Relaxed structures: IrPt3Ni4Si8

A uniaxial stress strained IrPt3Ni4Si8 along [100]. Positive strain is tensile. Indices refer to the conventional cell of the ordered crystal (Pm). The atoms and the rest of the lattice relaxed, so that the only stress is the imposed one.

IrPt3Ni4Si8 (Pm), -0.8% uniaxial strain along [100], relaxed in PBEsol (VASP):
{"group": "Pm", "cell": {"a": 7.765, "b": 3.504, "c": 7.85, "beta": 94.99}, "sites": [["Ir", "1a", 0.4076, 0, 0.6076], ["Ni", "1a", 0.6042, 0, 0.9092], ["Ni", "1a", 0.9082, 0, 0.0911], ["Ni", "1b", 0.0844, 0.5, 0.9018], ["Ni", "1b", 0.905, 0.5, 0.6029], ["Pt", "1a", 0.0944, 0, 0.4059], ["Pt", "1b", 0.3995, 0.5, 0.0862], ["Pt", "1b", 0.6011, 0.5, 0.4052], ["Si", "1a", 0.2893, 0, 0.8804], ["Si", "1a", 0.3809, 0, 0.2994], ["Si", "1a", 0.7975, 0, 0.3727], ["Si", "1a", 0.8867, 0, 0.7986], ["Si", "1b", 0.1022, 0.5, 0.1908], ["Si", "1b", 0.1993, 0.5, 0.634], ["Si", "1b", 0.6257, 0.5, 0.7142], ["Si", "1b", 0.7139, 0.5, 0.1003]]}

IrPt3Ni4Si8 (Pm), +0.8% uniaxial strain along [100], relaxed in PBEsol (VASP):
{"group": "Pm", "cell": {"a": 7.854, "b": 3.471, "c": 7.89, "beta": 95.18}, "sites": [["Ir", "1a", 0.6072, 0, 0.4068], ["Ni", "1a", 0.0915, 0, 0.9074], ["Ni", "1a", 0.909, 0, 0.6038], ["Ni", "1b", 0.6027, 0.5, 0.9053], ["Ni", "1b", 0.9012, 0.5, 0.0853], ["Pt", "1a", 0.4055, 0, 0.0943], ["Pt", "1b", 0.0868, 0.5, 0.4], ["Pt", "1b", 0.4048, 0.5, 0.6022], ["Si", "1a", 0.3007, 0, 0.3795], ["Si", "1a", 0.3741, 0, 0.8], ["Si", "1a", 0.7997, 0, 0.8852], ["Si", "1a", 0.8796, 0, 0.2906], ["Si", "1b", 0.1015, 0.5, 0.712], ["Si", "1b", 0.1891, 0.5, 0.1037], ["Si", "1b", 0.6338, 0.5, 0.1978], ["Si", "1b", 0.7129, 0.5, 0.6262]]}

IrPt3Ni4Si8 (Pm), +1.6% uniaxial strain along [100], relaxed in PBEsol (VASP):
{"group": "Pm", "cell": {"a": 7.857, "b": 3.454, "c": 7.953, "beta": 95.26}, "sites": [["Ir", "1a", 0.6071, 0, 0.4064], ["Ni", "1a", 0.0916, 0, 0.9071], ["Ni", "1a", 0.9088, 0, 0.6035], ["Ni", "1b", 0.6026, 0.5, 0.9054], ["Ni", "1b", 0.9009, 0.5, 0.0856], ["Pt", "1a", 0.4053, 0, 0.0942], ["Pt", "1b", 0.0871, 0.5, 0.4002], ["Pt", "1b", 0.4047, 0.5, 0.6027], ["Si", "1a", 0.3014, 0, 0.3789], ["Si", "1a", 0.3747, 0, 0.8013], ["Si", "1a", 0.8002, 0, 0.8844], ["Si", "1a", 0.8792, 0, 0.2912], ["Si", "1b", 0.1021, 0.5, 0.711], ["Si", "1b", 0.1883, 0.5, 0.1045], ["Si", "1b", 0.6337, 0.5, 0.1971], ["Si", "1b", 0.7123, 0.5, 0.6265]]}

IrPt3Ni4Si8 (Pm), +1.6% uniaxial strain along [100], other dimensions held, relaxed in PBEsol (VASP):
{"group": "Pm", "cell": {"a": 7.853, "b": 3.487, "c": 7.953, "beta": 95.18}, "sites": [["Ir", "1a", 0.6068, 0, 0.4062], ["Ni", "1a", 0.0918, 0, 0.9065], ["Ni", "1a", 0.9084, 0, 0.6037], ["Ni", "1b", 0.6032, 0.5, 0.9059], ["Ni", "1b", 0.9008, 0.5, 0.0861], ["Pt", "1a", 0.4048, 0, 0.0941], ["Pt", "1b", 0.0873, 0.5, 0.3999], ["Pt", "1b", 0.4047, 0.5, 0.603], ["Si", "1a", 0.3007, 0, 0.3796], ["Si", "1a", 0.3757, 0, 0.8006], ["Si", "1a", 0.7999, 0, 0.8853], ["Si", "1a", 0.8798, 0, 0.2911], ["Si", "1b", 0.1015, 0.5, 0.7111], ["Si", "1b", 0.1889, 0.5, 0.1034], ["Si", "1b", 0.6329, 0.5, 0.1981], ["Si", "1b", 0.7126, 0.5, 0.6256]]}
